Relaxed structures: MgCd2Zn4Te7

Biaxial strain was applied to MgCd2Zn4Te7 in the (0001) plane. Positive strain is tensile. Indices refer to the conventional cell of the ordered crystal (R3m). The atoms and the rest of the lattice relaxed, so that the only stress is the imposed one.

MgCd2Zn4Te7 (R3m), relaxed in r2SCAN (VASP):
{"group": "R3m", "cell": {"a": 4.438, "c": 76.695}, "sites": [["Cd", "3a", 0, 0, 0.0723], ["Cd", "3a", 0, 0, 0.6424], ["Mg", "3a", 0, 0, 0.501], ["Te", "3a", 0, 0, 0.1091], ["Te", "3a", 0, 0, 0.2495], ["Te", "3a", 0, 0, 0.3912], ["Te", "3a", 0, 0, 0.5374], ["Te", "3a", 0, 0, 0.6793], ["Te", "3a", 0, 0, 0.8212], ["Te", "3a", 0, 0, 0.9614], ["Zn", "3a", 0, 0, 0.2151], ["Zn", "3a", 0, 0, 0.3567], ["Zn", "3a", 0, 0, 0.7866], ["Zn", "3a", 0, 0, 0.9269]]}

MgCd2Zn4Te7 (R3m), -0.75% biaxial strain in the (0001) plane, relaxed in r2SCAN (VASP):
{"group": "R3m", "cell": {"a": 4.404, "c": 77.064}, "sites": [["Cd", "3a", 0, 0, 0.0724], ["Cd", "3a", 0, 0, 0.6426], ["Mg", "3a", 0, 0, 0.5011], ["Te", "3a", 0, 0, 0.109], ["Te", "3a", 0, 0, 0.2494], ["Te", "3a", 0, 0, 0.3911], ["Te", "3a", 0, 0, 0.5373], ["Te", "3a", 0, 0, 0.6792], ["Te", "3a", 0, 0, 0.821], ["Te", "3a", 0, 0, 0.9612], ["Zn", "3a", 0, 0, 0.2151], ["Zn", "3a", 0, 0, 0.3568], ["Zn", "3a", 0, 0, 0.7867], ["Zn", "3a", 0, 0, 0.9269]]}

MgCd2Zn4Te7 (R3m), -0.75% biaxial strain in the (0001) plane, relaxed in PBEsol (VASP):
{"group": "R3m", "cell": {"a": 4.37, "c": 76.542}, "sites": [["Cd", "3a", 0, 0, 0.0723], ["Cd", "3a", 0, 0, 0.6427], ["Mg", "3a", 0, 0, 0.5012], ["Te", "3a", 0, 0, 0.1087], ["Te", "3a", 0, 0, 0.2497], ["Te", "3a", 0, 0, 0.391], ["Te", "3a", 0, 0, 0.5376], ["Te", "3a", 0, 0, 0.6792], ["Te", "3a", 0, 0, 0.8207], ["Te", "3a", 0, 0, 0.9614], ["Zn", "3a", 0, 0, 0.2154], ["Zn", "3a", 0, 0, 0.3567], ["Zn", "3a", 0, 0, 0.7863], ["Zn", "3a", 0, 0, 0.9272]]}

MgCd2Zn4Te7 (R3m), +0.75% biaxial strain in the (0001) plane, relaxed in r2SCAN (VASP):
{"group": "R3m", "cell": {"a": 4.471, "c": 76.322}, "sites": [["Cd", "3a", 0, 0, 0.3576], ["Cd", "3a", 0, 0, 0.9279], ["Mg", "3a", 0, 0, 0.4992], ["Te", "3a", 0, 0, 0.0384], ["Te", "3a", 0, 0, 0.1788], ["Te", "3a", 0, 0, 0.3206], ["Te", "3a", 0, 0, 0.4625], ["Te", "3a", 0, 0, 0.6087], ["Te", "3a", 0, 0, 0.7503], ["Te", "3a", 0, 0, 0.8909], ["Zn", "3a", 0, 0, 0.0731], ["Zn", "3a", 0, 0, 0.2136], ["Zn", "3a", 0, 0, 0.6433], ["Zn", "3a", 0, 0, 0.785]]}

MgCd2Zn4Te7 (R3m), +0.75% biaxial strain in the (0001) plane, relaxed in PBEsol (VASP):
{"group": "R3m", "cell": {"a": 4.436, "c": 75.73}, "sites": [["Cd", "3a", 0, 0, 0.072], ["Cd", "3a", 0, 0, 0.6424], ["Mg", "3a", 0, 0, 0.5009], ["Te", "3a", 0, 0, 0.1089], ["Te", "3a", 0, 0, 0.2499], ["Te", "3a", 0, 0, 0.3912], ["Te", "3a", 0, 0, 0.5378], ["Te", "3a", 0, 0, 0.6794], ["Te", "3a", 0, 0, 0.8209], ["Te", "3a", 0, 0, 0.9617], ["Zn", "3a", 0, 0, 0.2151], ["Zn", "3a", 0, 0, 0.3565], ["Zn", "3a", 0, 0, 0.7861], ["Zn", "3a", 0, 0, 0.927]]}

MgCd2Zn4Te7 (R3m), +1.5% biaxial strain in the (0001) plane, relaxed in r2SCAN (VASP):
{"group": "R3m", "cell": {"a": 4.504, "c": 75.938}, "sites": [["Cd", "3a", 0, 0, 0.0719], ["Cd", "3a", 0, 0, 0.6422], ["Mg", "3a", 0, 0, 0.5007], ["Te", "3a", 0, 0, 0.1092], ["Te", "3a", 0, 0, 0.2498], ["Te", "3a", 0, 0, 0.3914], ["Te", "3a", 0, 0, 0.5375], ["Te", "3a", 0, 0, 0.6795], ["Te", "3a", 0, 0, 0.8213], ["Te", "3a", 0, 0, 0.9617], ["Zn", "3a", 0, 0, 0.2149], ["Zn", "3a", 0, 0, 0.3566], ["Zn", "3a", 0, 0, 0.7863], ["Zn", "3a", 0, 0, 0.9269]]}

MgCd2Zn4Te7 (R3m), +1.5% biaxial strain in the (0001) plane, relaxed in PBEsol (VASP):
{"group": "R3m", "cell": {"a": 4.469, "c": 75.333}, "sites": [["Cd", "3a", 0, 0, 0.0718], ["Cd", "3a", 0, 0, 0.6423], ["Mg", "3a", 0, 0, 0.5008], ["Te", "3a", 0, 0, 0.109], ["Te", "3a", 0, 0, 0.25], ["Te", "3a", 0, 0, 0.3914], ["Te", "3a", 0, 0, 0.5378], ["Te", "3a", 0, 0, 0.6795], ["Te", "3a", 0, 0, 0.8211], ["Te", "3a", 0, 0, 0.9618], ["Zn", "3a", 0, 0, 0.215], ["Zn", "3a", 0, 0, 0.3565], ["Zn", "3a", 0, 0, 0.7861], ["Zn", "3a", 0, 0, 0.9269]]}

MgCd2Zn4Te7 (R3m), +1.5% biaxial strain in the (0001) plane, other dimensions held, relaxed in r2SCAN (VASP):
{"group": "R3m", "cell": {"a": 4.504, "c": 76.695}, "sites": [["Cd", "3a", 0, 0, 0.072], ["Cd", "3a", 0, 0, 0.6423], ["Mg", "3a", 0, 0, 0.5007], ["Te", "3a", 0, 0, 0.1091], ["Te", "3a", 0, 0, 0.2497], ["Te", "3a", 0, 0, 0.3914], ["Te", "3a", 0, 0, 0.5375], ["Te", "3a", 0, 0, 0.6794], ["Te", "3a", 0, 0, 0.8212], ["Te", "3a", 0, 0, 0.9616], ["Zn", "3a", 0, 0, 0.2151], ["Zn", "3a", 0, 0, 0.3567], ["Zn", "3a", 0, 0, 0.7864], ["Zn", "3a", 0, 0, 0.9269]]}

MgCd2Zn4Te7 (R3m), +1.5% biaxial strain in the (0001) plane, other dimensions held, relaxed in PBEsol (VASP):
{"group": "R3m", "cell": {"a": 4.469, "c": 76.134}, "sites": [["Cd", "3a", 0, 0, 0.0719], ["Cd", "3a", 0, 0, 0.6424], ["Mg", "3a", 0, 0, 0.5009], ["Te", "3a", 0, 0, 0.1089], ["Te", "3a", 0, 0, 0.2499], ["Te", "3a", 0, 0, 0.3913], ["Te", "3a", 0, 0, 0.5378], ["Te", "3a", 0, 0, 0.6794], ["Te", "3a", 0, 0, 0.8209], ["Te", "3a", 0, 0, 0.9618], ["Zn", "3a", 0, 0, 0.2152], ["Zn", "3a", 0, 0, 0.3566], ["Zn", "3a", 0, 0, 0.7861], ["Zn", "3a", 0, 0, 0.9271]]}
